Relaxed structures: LiLuNiSn

In LiLuNiSn, one Lu atom in 8 was replaced by Sr or Y. All runs used one cell of 32 atoms, in which the atoms and the lattice relaxed.

LiLuNiSn (F-43m), relaxed in r2SCAN+rVV10+SOC:
{"group": "F-43m", "cell": {"a": 6.388}, "sites": [["Li", "4a", 0, 0, 0], ["Lu", "4d", 0.25, 0.25, 0.75], ["Ni", "4b", 0, 0, 0.5], ["Sn", "4c", 0.25, 0.25, 0.25]]}

Sr substituting for Lu in LiLuNiSn (F-43m), 1 in 8, relaxed in r2SCAN:
{"group": "F-43m", "cell": {"a": 12.947}, "sites": [["Li", "16e", 0.1241, 0.1241, 0.1241], ["Li", "16e", 0.1245, 0.1245, 0.6245], ["Lu", "4c", 0.25, 0.25, 0.25], ["Lu", "24f", 0, 0, 0.2497], ["Ni", "16e", 0.1191, 0.1191, 0.8809], ["Ni", "16e", 0.1251, 0.1251, 0.3749], ["Sn", "4a", 0, 0, 0], ["Sn", "4b", 0, 0, 0.5], ["Sn", "24g", 0.0036, 0.25, 0.25], ["Sr", "4d", 0.25, 0.25, 0.75]]}

Sr substituting for Lu in LiLuNiSn (F-43m), 1 in 8, relaxed in PBEsol:
{"group": "F-43m", "cell": {"a": 12.847}, "sites": [["Li", "16e", 0.1241, 0.1241, 0.1241], ["Li", "16e", 0.1249, 0.1249, 0.6249], ["Lu", "4c", 0.25, 0.25, 0.25], ["Lu", "24f", 0, 0, 0.2499], ["Ni", "16e", 0.1195, 0.1195, 0.8805], ["Ni", "16e", 0.1251, 0.1251, 0.3749], ["Sn", "4a", 0, 0, 0], ["Sn", "4b", 0, 0, 0.5], ["Sn", "24g", 0.0033, 0.25, 0.25], ["Sr", "4d", 0.25, 0.25, 0.75]]}

Sr substituting for Lu in LiLuNiSn (F-43m), 1 in 8, relaxed in r2SCAN+rVV10+SOC:
{"group": "F-43m", "cell": {"a": 12.883}, "sites": [["Li", "16e", 0.1241, 0.1241, 0.1241], ["Li", "16e", 0.1246, 0.1246, 0.6246], ["Lu", "4c", 0.25, 0.25, 0.25], ["Lu", "24f", 0, 0, 0.2498], ["Ni", "16e", 0.1192, 0.1192, 0.8808], ["Ni", "16e", 0.1251, 0.1251, 0.3749], ["Sn", "4a", 0, 0, 0], ["Sn", "4b", 0, 0, 0.5], ["Sn", "24g", 0.0035, 0.25, 0.25], ["Sr", "4d", 0.25, 0.25, 0.75]]}

Y substituting for Lu in LiLuNiSn (F-43m), 1 in 8, relaxed in r2SCAN:
{"group": "F-43m", "cell": {"a": 12.866}, "sites": [["Li", "16e", 0.1241, 0.1241, 0.6241], ["Li", "16e", 0.1247, 0.1247, 0.1247], ["Lu", "4c", 0.25, 0.25, 0.25], ["Lu", "24f", 0, 0, 0.2498], ["Ni", "16e", 0.1236, 0.1236, 0.8764], ["Ni", "16e", 0.125, 0.125, 0.375], ["Sn", "4a", 0, 0, 0], ["Sn", "4b", 0, 0, 0.5], ["Sn", "24g", 0.001, 0.25, 0.25], ["Y", "4d", 0.25, 0.25, 0.75]]}

Y substituting for Lu in LiLuNiSn (F-43m), 1 in 8, relaxed in PBEsol:
{"group": "F-43m", "cell": {"a": 12.772}, "sites": [["Li", "16e", 0.1242, 0.1242, 0.6242], ["Li", "16e", 0.1248, 0.1248, 0.1248], ["Lu", "4c", 0.25, 0.25, 0.25], ["Lu", "24f", 0, 0, 0.2498], ["Ni", "16e", 0.1238, 0.1238, 0.8762], ["Ni", "16e", 0.125, 0.125, 0.375], ["Sn", "4a", 0, 0, 0], ["Sn", "4b", 0, 0, 0.5], ["Sn", "24g", 0.0009, 0.25, 0.25], ["Y", "4d", 0.25, 0.25, 0.75]]}

Y substituting for Lu in LiLuNiSn (F-43m), 1 in 8, relaxed in r2SCAN+rVV10+SOC:
{"group": "F-43m", "cell": {"a": 12.805}, "sites": [["Li", "16e", 0.1241, 0.1241, 0.6241], ["Li", "16e", 0.1247, 0.1247, 0.1247], ["Lu", "4c", 0.25, 0.25, 0.25], ["Lu", "24f", 0, 0, 0.2498], ["Ni", "16e", 0.1236, 0.1236, 0.8764], ["Ni", "16e", 0.125, 0.125, 0.375], ["Sn", "4a", 0, 0, 0], ["Sn", "4b", 0, 0, 0.5], ["Sn", "24g", 0.0011, 0.25, 0.25], ["Y", "4d", 0.25, 0.25, 0.75]]}
